Crystal record: InYSe2 (C2/c)

InYSe2 was built from InBiS2 (C2/c) by replacing S by Se, then replacing Bi by Y.

Method
The geometry is from r2SCAN (VASP, 450 eV cutoff) under symmetry constraints. Single-point runs followed with the hybrid HSE06 (VASP). Values from PBEsol (VASP) and the machine-learned potential MACE-MPA-0 follow a separate relaxation.

Computing times, on virtual CPUs of a shared Intel Xeon server
Method | k-points | One run
r2SCAN (VASP) | 10×6×10 | not given
r2SCAN (GPAW) | 10×6×10 | 27 min on 8 CPUs
PBEsol (VASP) | 10×6×10 | not given
HSE06 (VASP) | 8×6×8 | not given
MACE-MPA-0 | n/a | under 1 s on 1 CPU
One run is the wall time to compute the 8-atom cell from scratch, at fixed geometry with those k-points, plus any analysis of its bands, orbitals and charges, which differs between methods. HSE06 (VASP) takes its exact exchange from every second k-point along each axis.

An atom moved by 1.3 Å as the cell relaxed, so its bonds may not be those that it was built with. The cell's proportions changed by 85% as it relaxed. To within 0.02 Å, the relaxed crystal has the higher symmetry Cccm. A machine-learned potential finds that this structure, once disturbed, distorts and gains at least 160 meV per atom. In a test of crystals so near a higher symmetry, about one in twenty had stopped over 1 meV per atom short of its minimum. HSE06 tends to make a metal's bands too wide and its moments too large, so a GGA is often nearer to measurement. The density of states is a broadened average over interpolated bands, and can be 20% or more from the value at the Fermi level itself.

Structure
data_InYSe2
_symmetry_space_group_name_H-M 'C2/c'
_symmetry_Int_Tables_number 15
_cell_length_a 15.872
_cell_length_b 3.627
_cell_length_c 7.302
_cell_angle_alpha 90
_cell_angle_beta 90.01
_cell_angle_gamma 90
loop_
_atom_site_label
_atom_site_fract_x
_atom_site_fract_y
_atom_site_fract_z
Se1 0.3996 0.0003 0.25
In1 0.25 0.75 0
Y1 0 0 0

Stability
At 0 K, MACE-MPA-0 finds it unstable, with imaginary vibration at the zone centre (down to 31i cm⁻¹).

Properties
Property | r2SCAN | HSE06 | PBEsol | MACE-MPA-0
Formation energy (eV/atom) | −1.236 | n/a | −1.095 | −1.092
Volume per atom (Å³) | 26.27 | n/a | 24.47 | 26.54
Density of states at E_F (states/eV per atom) | 0.29 | 0.22 | 0.37 | n/a

It has no band gap in r2SCAN, and the states at the Fermi level are mainly Se p and Y d. It has none in HSE06 either.